Crystal record: InPd2BiSb2 (R3m)

This crystal was derived from InAu2BiSb2 (R3m; itself made from AuIn2 by substitution) by replacing Au by Pd.

Method
Structure relaxed by PBE in the program VASP. Relaxed separately: the machine-learned potential PET-OMat-S.

Computing times, on virtual CPUs of a shared server
Method | k-points | One run
PBE (VASP) | 8×8×8 | 4 min on 1 CPU
PET-OMat-S | n/a | under 1 s on 1 CPU
One run is the wall time to compute the 6-atom cell from scratch, at fixed geometry with those k-points, plus any analysis of its bands, orbitals and charges, which differs between methods.

The density of states is a broadened average over interpolated bands, and can be 20% or more from the value at the Fermi level itself. In a related crystal, the density of states at E_F still moved on a denser k-mesh.

Properties
Method | Formation energy (eV/atom) | Volume per atom (Å³) | Bulk modulus (GPa) | Density of states at E_F (states/eV per atom)
PBE | −0.301 | 24.50 | n/a | 0.48
PET-OMat-S | −0.303 | 24.41 | 78 | n/a

It has no band gap in PBE.

Stability
At 0 K, PET-OMat-S finds no imaginary vibration in a supercell of 48 atoms.

Structure
The crystal is trigonal (R3m). Its primitive cell in extended XYZ format, in Å:
6
Lattice="-4.6686 0 0 2.3343 -4.0431 0 -2.3343 1.3477 7.7876" pbc="T T T"
In -4.669 0 2.925
Sb -2.334 -1.348 1.054
Sb 0 -2.695 4.768
Pd -4.669 0 0.105
Pd -2.334 -1.348 3.822
Bi -2.334 -1.348 6.794